Relaxed structures: AgZnGa

In AgZnGa, one Zn atom in 9 was replaced by Al, Cd or In. All runs used one cell of 27 atoms, in which the atoms and the lattice relaxed.

AgZnGa (I4mm), relaxed in r2SCAN:
{"group": "I4mm", "cell": {"a": 3.494, "c": 8.039}, "sites": [["Ag", "2a", 0, 0, 0.0003], ["Ga", "2a", 0, 0, 0.3335], ["Zn", "2a", 0, 0, 0.6648]]}

AgZnGa (I4mm), relaxed in PBEsol:
{"group": "I4mm", "cell": {"a": 3.445, "c": 8.057}, "sites": [["Ag", "2a", 0, 0, 0.0004], ["Ga", "2a", 0, 0, 0.333], ["Zn", "2a", 0, 0, 0.6653]]}

AgZnGa (I4mm), relaxed in r2SCAN+SOC:
{"group": "I4mm", "cell": {"a": 3.493, "c": 8.038}, "sites": [["Ag", "2a", 0, 0, 0.0003], ["Ga", "2a", 0, 0, 0.3335], ["Zn", "2a", 0, 0, 0.6648]]}

AgZnGa (I4mm), relaxed in HISS:
{"group": "I4mm", "cell": {"a": 3.493, "c": 8.171}, "sites": [["Ag", "2a", 0, 0, 0.0002], ["Ga", "2a", 0, 0, 0.3329], ["Zn", "2a", 0, 0, 0.6656]]}

AgZnGa (I4mm), relaxed in HSE06:
{"group": "I4mm", "cell": {"a": 3.507, "c": 8.196}, "sites": [["Ag", "2a", 0, 0, 0.0001], ["Ga", "2a", 0, 0, 0.333], ["Zn", "2a", 0, 0, 0.6656]]}

Al substituting for Zn in AgZnGa (I4mm), 1 in 9, relaxed in r2SCAN:
{"group": "I4mm", "cell": {"a": 10.527, "c": 8.013}, "sites": [["Ag", "2a", 0, 0, 0.6693], ["Ag", "8c", 0.1646, 0.1646, 0.1651], ["Ag", "8d", 0, 0.3328, 0.6671], ["Al", "2a", 0, 0, 0.0004], ["Ga", "2a", 0, 0, 0.3378], ["Ga", "8c", 0.1698, 0.1698, 0.831], ["Ga", "8d", 0, 0.3348, 0.3334], ["Zn", "8c", 0.1667, 0.1667, 0.5018], ["Zn", "8d", 0, 0.334, 0.0027]]}

Al substituting for Zn in AgZnGa (I4mm), 1 in 9, relaxed in PBEsol:
{"group": "I4mm", "cell": {"a": 10.386, "c": 8.026}, "sites": [["Ag", "2a", 0, 0, 0.3302], ["Ag", "8c", 0.1647, 0.1647, 0.8349], ["Ag", "8d", 0, 0.3332, 0.3332], ["Al", "2a", 0, 0, 0], ["Ga", "2a", 0, 0, 0.661], ["Ga", "8c", 0.1702, 0.1702, 0.1687], ["Ga", "8d", 0, 0.3344, 0.6661], ["Zn", "8c", 0.1666, 0.1666, 0.4982], ["Zn", "8d", 0, 0.3335, 0.998]]}

Al substituting for Zn in AgZnGa (I4mm), 1 in 9, relaxed in r2SCAN+SOC:
{"group": "I4mm", "cell": {"a": 10.525, "c": 8.01}, "sites": [["Ag", "2a", 0, 0, 0.331], ["Ag", "8c", 0.1648, 0.1648, 0.8348], ["Ag", "8d", 0, 0.3326, 0.3329], ["Al", "2a", 0, 0, 0.9998], ["Ga", "2a", 0, 0, 0.6626], ["Ga", "8c", 0.1697, 0.1697, 0.169], ["Ga", "8d", 0, 0.3349, 0.6666], ["Zn", "8c", 0.1667, 0.1667, 0.4982], ["Zn", "8d", 0, 0.334, 0.9972]]}

Al substituting for Zn in AgZnGa (I4mm), 1 in 9, relaxed in HISS:
{"group": "I4mm", "cell": {"a": 10.531, "c": 8.128}, "sites": [["Ag", "2a", 0, 0, 0.6642], ["Ag", "8c", 0.1661, 0.1661, 0.1684], ["Ag", "8d", 0, 0.3319, 0.6662], ["Al", "2a", 0, 0, 0.3324], ["Ga", "2a", 0, 0, 0.998], ["Ga", "8c", 0.1689, 0.1689, 0.5009], ["Ga", "8d", 0, 0.3347, 0.9997], ["Zn", "8c", 0.1658, 0.1658, 0.8325], ["Zn", "8d", 0, 0.3346, 0.3308]]}

Al substituting for Zn in AgZnGa (I4mm), 1 in 9, relaxed in HSE06:
{"group": "I4mm", "cell": {"a": 10.579, "c": 8.145}, "sites": [["Ag", "2a", 0, 0, 0.6636], ["Ag", "8c", 0.1652, 0.1652, 0.1682], ["Ag", "8d", 0, 0.3324, 0.666], ["Al", "2a", 0, 0, 0.3327], ["Ga", "2a", 0, 0, 0.9969], ["Ga", "8c", 0.1692, 0.1692, 0.5014], ["Ga", "8d", 0, 0.3345, 0.9998], ["Zn", "8c", 0.1663, 0.1663, 0.8323], ["Zn", "8d", 0, 0.3343, 0.3311]]}

Cd substituting for Zn in AgZnGa (I4mm), 1 in 9, relaxed in r2SCAN:
{"group": "I4mm", "cell": {"a": 10.545, "c": 8.086}, "sites": [["Ag", "2a", 0, 0, 0.338], ["Ag", "8c", 0.1718, 0.1718, 0.8323], ["Ag", "8d", 0, 0.3334, 0.3341], ["Cd", "2a", 0, 0, 0.9952], ["Ga", "2a", 0, 0, 0.662], ["Ga", "8c", 0.1698, 0.1698, 0.1675], ["Ga", "8d", 0, 0.3341, 0.6673], ["Zn", "8c", 0.165, 0.165, 0.4986], ["Zn", "8d", 0, 0.334, 0.9985]]}

Cd substituting for Zn in AgZnGa (I4mm), 1 in 9, relaxed in PBEsol:
{"group": "I4mm", "cell": {"a": 10.393, "c": 8.1}, "sites": [["Ag", "2a", 0, 0, 0.6621], ["Ag", "8c", 0.1719, 0.1719, 0.1677], ["Ag", "8d", 0, 0.3332, 0.6659], ["Cd", "2a", 0, 0, 0.0045], ["Ga", "2a", 0, 0, 0.3372], ["Ga", "8c", 0.1693, 0.1693, 0.8331], ["Ga", "8d", 0, 0.3341, 0.3333], ["Zn", "8c", 0.165, 0.165, 0.5008], ["Zn", "8d", 0, 0.334, 0.0012]]}

Cd substituting for Zn in AgZnGa (I4mm), 1 in 9, relaxed in r2SCAN+SOC:
{"group": "I4mm", "cell": {"a": 10.543, "c": 8.083}, "sites": [["Ag", "2a", 0, 0, 0.6713], ["Ag", "8c", 0.1718, 0.1718, 0.1657], ["Ag", "8d", 0, 0.3333, 0.6674], ["Cd", "2a", 0, 0, 0.3285], ["Ga", "2a", 0, 0, 0.9954], ["Ga", "8c", 0.1697, 0.1697, 0.5008], ["Ga", "8d", 0, 0.3341, 0.0007], ["Zn", "8c", 0.165, 0.165, 0.8319], ["Zn", "8d", 0, 0.334, 0.3318]]}

Cd substituting for Zn in AgZnGa (I4mm), 1 in 9, relaxed in HISS:
{"group": "I4mm", "cell": {"a": 10.543, "c": 8.212}, "sites": [["Ag", "2a", 0, 0, 0.6625], ["Ag", "8c", 0.1714, 0.1714, 0.1678], ["Ag", "8d", 0, 0.3335, 0.6661], ["Cd", "2a", 0, 0, 0.004], ["Ga", "2a", 0, 0, 0.3377], ["Ga", "8c", 0.1696, 0.1696, 0.8329], ["Ga", "8d", 0, 0.3341, 0.3335], ["Zn", "8c", 0.1653, 0.1653, 0.5008], ["Zn", "8d", 0, 0.3339, 0.0008]]}

Cd substituting for Zn in AgZnGa (I4mm), 1 in 9, relaxed in HSE06:
{"group": "I4mm", "cell": {"a": 10.585, "c": 8.235}, "sites": [["Ag", "2a", 0, 0, 0.6708], ["Ag", "8c", 0.1715, 0.1715, 0.1654], ["Ag", "8d", 0, 0.3334, 0.6671], ["Cd", "2a", 0, 0, 0.3293], ["Ga", "2a", 0, 0, 0.9959], ["Ga", "8c", 0.1695, 0.1695, 0.5005], ["Ga", "8d", 0, 0.334, 0], ["Zn", "8c", 0.1652, 0.1652, 0.8327], ["Zn", "8d", 0, 0.334, 0.3325]]}

In substituting for Zn in AgZnGa (I4mm), 1 in 9, relaxed in r2SCAN:
{"group": "I4mm", "cell": {"a": 10.633, "c": 8.034}, "sites": [["Ag", "2a", 0, 0, 0.661], ["Ag", "8c", 0.1715, 0.1715, 0.1667], ["Ag", "8d", 0, 0.3302, 0.6673], ["Ga", "2a", 0, 0, 0.339], ["Ga", "8c", 0.1732, 0.1732, 0.832], ["Ga", "8d", 0, 0.3349, 0.3321], ["In", "2a", 0, 0, 0.0019], ["Zn", "8c", 0.1644, 0.1644, 0.5014], ["Zn", "8d", 0, 0.3376, 0.003]]}

In substituting for Zn in AgZnGa (I4mm), 1 in 9, relaxed in PBEsol:
{"group": "I4mm", "cell": {"a": 10.464, "c": 8.068}, "sites": [["Ag", "2a", 0, 0, 0.6622], ["Ag", "8c", 0.1712, 0.1712, 0.1667], ["Ag", "8d", 0, 0.331, 0.667], ["Ga", "2a", 0, 0, 0.34], ["Ga", "8c", 0.1729, 0.1729, 0.8322], ["Ga", "8d", 0, 0.3345, 0.3329], ["In", "2a", 0, 0, 0.002], ["Zn", "8c", 0.1645, 0.1645, 0.501], ["Zn", "8d", 0, 0.3365, 0.0022]]}

In substituting for Zn in AgZnGa (I4mm), 1 in 9, relaxed in r2SCAN+SOC:
{"group": "I4mm", "cell": {"a": 10.628, "c": 8.033}, "sites": [["Ag", "2a", 0, 0, 0.6723], ["Ag", "8c", 0.1715, 0.1715, 0.1667], ["Ag", "8d", 0, 0.3303, 0.666], ["Ga", "2a", 0, 0, 0.9943], ["Ga", "8c", 0.1732, 0.1732, 0.5013], ["Ga", "8d", 0, 0.3349, 0.0012], ["In", "2a", 0, 0, 0.3314], ["Zn", "8c", 0.1643, 0.1643, 0.832], ["Zn", "8d", 0, 0.3376, 0.3303]]}

In substituting for Zn in AgZnGa (I4mm), 1 in 9, relaxed in HISS:
{"group": "I4mm", "cell": {"a": 10.628, "c": 8.156}, "sites": [["Ag", "2a", 0, 0, 0.6714], ["Ag", "8c", 0.1714, 0.1714, 0.1668], ["Ag", "8d", 0, 0.3298, 0.6661], ["Ga", "2a", 0, 0, 0.9955], ["Ga", "8c", 0.1725, 0.1725, 0.5006], ["Ga", "8d", 0, 0.3348, 0.0008], ["In", "2a", 0, 0, 0.3313], ["Zn", "8c", 0.1644, 0.1644, 0.8326], ["Zn", "8d", 0, 0.3375, 0.3307]]}

In substituting for Zn in AgZnGa (I4mm), 1 in 9, relaxed in HSE06:
{"group": "I4mm", "cell": {"a": 10.669, "c": 8.183}, "sites": [["Ag", "2a", 0, 0, 0.6617], ["Ag", "8c", 0.171, 0.171, 0.167], ["Ag", "8d", 0, 0.3303, 0.6674], ["Ga", "2a", 0, 0, 0.3384], ["Ga", "8c", 0.1727, 0.1727, 0.8325], ["Ga", "8d", 0, 0.3347, 0.3327], ["In", "2a", 0, 0, 0.0013], ["Zn", "8c", 0.1646, 0.1646, 0.5008], ["Zn", "8d", 0, 0.337, 0.0022]]}
